Relaxed structures: Ti2InGa

In Ti2InGa, one Ti atom in 16 was replaced by Hf or W. All runs used one cell of 32 atoms, in which the atoms and the lattice relaxed.

Ti2InGa (P4/mmm), relaxed in r2SCAN+SOC:
{"group": "P4/mmm", "cell": {"a": 2.895, "c": 8.195}, "sites": [["Ga", "1d", 0.5, 0.5, 0.5], ["In", "1c", 0.5, 0.5, 0], ["Ti", "2g", 0, 0, 0.2734]]}

Hf substituting for Ti in Ti2InGa (P4/mmm), 1 in 16, relaxed in r2SCAN:
{"group": "I4mm", "cell": {"a": 8.217, "c": 16.44}, "sites": [["Ga", "8d", 0, 0.2508, 0.2493], ["Ga", "8d", 0, 0.2557, 0.7492], ["Hf", "2a", 0, 0, 0.8632], ["In", "8d", 0, 0.2491, 0.5005], ["In", "8d", 0, 0.2519, 0.0011], ["Ti", "2a", 0, 0, 0.1362], ["Ti", "2a", 0, 0, 0.3628], ["Ti", "2a", 0, 0, 0.6383], ["Ti", "4b", 0, 0.5, 0.1358], ["Ti", "4b", 0, 0.5, 0.3639], ["Ti", "8c", 0.2465, 0.2465, 0.3632], ["Ti", "8c", 0.2499, 0.2499, 0.6367]]}

Hf substituting for Ti in Ti2InGa (P4/mmm), 1 in 16, relaxed in PBEsol:
{"group": "I4mm", "cell": {"a": 8.166, "c": 16.24}, "sites": [["Ga", "8d", 0, 0.2506, 0.2493], ["Ga", "8d", 0, 0.2558, 0.7491], ["Hf", "2a", 0, 0, 0.8634], ["In", "8d", 0, 0.2491, 0.5005], ["In", "8d", 0, 0.252, 0.0011], ["Ti", "2a", 0, 0, 0.136], ["Ti", "2a", 0, 0, 0.363], ["Ti", "2a", 0, 0, 0.6381], ["Ti", "4b", 0, 0.5, 0.1356], ["Ti", "4b", 0, 0.5, 0.3641], ["Ti", "8c", 0.2466, 0.2466, 0.3634], ["Ti", "8c", 0.2499, 0.2499, 0.6366]]}

Hf substituting for Ti in Ti2InGa (P4/mmm), 1 in 16, relaxed in r2SCAN+SOC:
{"group": "I4mm", "cell": {"a": 8.213, "c": 16.442}, "sites": [["Ga", "8d", 0, 0.2508, 0.2493], ["Ga", "8d", 0, 0.2557, 0.7492], ["Hf", "2a", 0, 0, 0.8632], ["In", "8d", 0, 0.2491, 0.5005], ["In", "8d", 0, 0.2518, 0.0011], ["Ti", "2a", 0, 0, 0.1363], ["Ti", "2a", 0, 0, 0.3627], ["Ti", "2a", 0, 0, 0.6383], ["Ti", "4b", 0, 0.5, 0.1359], ["Ti", "4b", 0, 0.5, 0.3639], ["Ti", "8c", 0.2465, 0.2465, 0.3631], ["Ti", "8c", 0.2499, 0.2499, 0.6368]]}

W substituting for Ti in Ti2InGa (P4/mmm), 1 in 16, relaxed in r2SCAN:
{"group": "I4mm", "cell": {"a": 8.186, "c": 16.336}, "sites": [["Ga", "8d", 0, 0.2493, 0.749], ["Ga", "8d", 0, 0.2505, 0.2511], ["In", "8d", 0, 0.2491, 0.0004], ["In", "8d", 0, 0.25, 0.4991], ["Ti", "2a", 0, 0, 0.1385], ["Ti", "2a", 0, 0, 0.3632], ["Ti", "2a", 0, 0, 0.6368], ["Ti", "4b", 0, 0.5, 0.1368], ["Ti", "4b", 0, 0.5, 0.3637], ["Ti", "8c", 0.2446, 0.2446, 0.8636], ["Ti", "8c", 0.2494, 0.2494, 0.1364], ["W", "2a", 0, 0, 0.863]]}

W substituting for Ti in Ti2InGa (P4/mmm), 1 in 16, relaxed in PBEsol:
{"group": "I4mm", "cell": {"a": 8.136, "c": 16.148}, "sites": [["Ga", "8d", 0, 0.2503, 0.7489], ["Ga", "8d", 0, 0.2506, 0.251], ["In", "8d", 0, 0.2492, 0.0004], ["In", "8d", 0, 0.2498, 0.4991], ["Ti", "2a", 0, 0, 0.1383], ["Ti", "2a", 0, 0, 0.3633], ["Ti", "2a", 0, 0, 0.6372], ["Ti", "4b", 0, 0.5, 0.1366], ["Ti", "4b", 0, 0.5, 0.3638], ["Ti", "8c", 0.2446, 0.2446, 0.8637], ["Ti", "8c", 0.2494, 0.2494, 0.1363], ["W", "2a", 0, 0, 0.8627]]}

W substituting for Ti in Ti2InGa (P4/mmm), 1 in 16, relaxed in r2SCAN+SOC:
{"group": "I4mm", "cell": {"a": 8.183, "c": 16.335}, "sites": [["Ga", "8d", 0, 0.2493, 0.749], ["Ga", "8d", 0, 0.2505, 0.251], ["In", "8d", 0, 0.2491, 0.0004], ["In", "8d", 0, 0.25, 0.4991], ["Ti", "2a", 0, 0, 0.1384], ["Ti", "2a", 0, 0, 0.3632], ["Ti", "2a", 0, 0, 0.6367], ["Ti", "4b", 0, 0.5, 0.1367], ["Ti", "4b", 0, 0.5, 0.3637], ["Ti", "8c", 0.2448, 0.2448, 0.8636], ["Ti", "8c", 0.2494, 0.2494, 0.1364], ["W", "2a", 0, 0, 0.8631]]}
